Computed properties of YLuN2 (P-3m1)

The starting structure is that of YN (Fm-3m), with 1/2 of the Y replaced by Lu in one ordered arrangement.

r2SCAN: meta-GGA DFT (VASP), gave the structure
PBEsol: plane-wave DFT (VASP), relaxed for itself
PET-OMAD-S: machine-learned potential, relaxed for itself
SG4: plane-wave DFT (VASP), relaxed for itself

Computing times, on virtual CPUs of a shared AMD EPYC server
Method | k-points | One run
r2SCAN (VASP) | 9×9×2 | not given
r2SCAN (GPAW) | 9×9×2 | 10 min on 8 CPUs
PBEsol (VASP) | 9×9×2 | not given
SG4 (VASP) | 9×9×2 | not given
SCAN (GPAW) | 9×9×2 | 12 min on 8 CPUs
TM (VASP) | 9×9×2 | not given
HSE06 (VASP) | 4×4×1 | not given
PET-OMAD-S | n/a | under 1 s on 1 CPU
One run is the wall time to compute the 12-atom cell from scratch, at fixed geometry with those k-points, plus any analysis of its bands, orbitals and charges, which differs between methods. Semilocal runs correct the energies, forces and stresses of HSE06 (VASP) for a coarse k-mesh, and a single run's time leaves them out.

SG4 is a GGA for solids, built on the semiclassical atom's expansion to fourth order.

Property | Method and value
Formation energy (eV/atom) | r2SCAN gives −2.059, PBEsol gives −1.916, PET-OMAD-S gives −1.754, SG4 gives −1.804
Bulk modulus (GPa) | PBEsol gives 177, PET-OMAD-S gives 184, SG4 gives 176
Shear modulus (GPa) | PBEsol gives 139, PET-OMAD-S gives 126, SG4 gives 139

All-electron PBEsol in the program Elk has no result, as it failed a test of convergence.

At 0 K, PBEsol finds no imaginary vibration at the zone centre.

The crystal is trigonal (P-3m1). Its primitive cell in extended XYZ format, in Å:
12
Lattice="3.411 0 0 -1.7055 2.954 0 0 0 16.714" pbc="T T T"
N 1.705 0.985 1.362
N 0 1.969 15.352
N 0 0 12.628
N 1.705 0.985 9.781
N 0 1.969 6.933
N 0 0 4.086
Y 0 1.969 11.204
Y 0 0 8.357
Y 1.705 0.985 5.51
Lu 0 1.969 2.725
Lu 0 0 0
Lu 1.705 0.985 13.989

Y has 6 N at 2.43 Å; Lu has 6 N at 2.39 Å.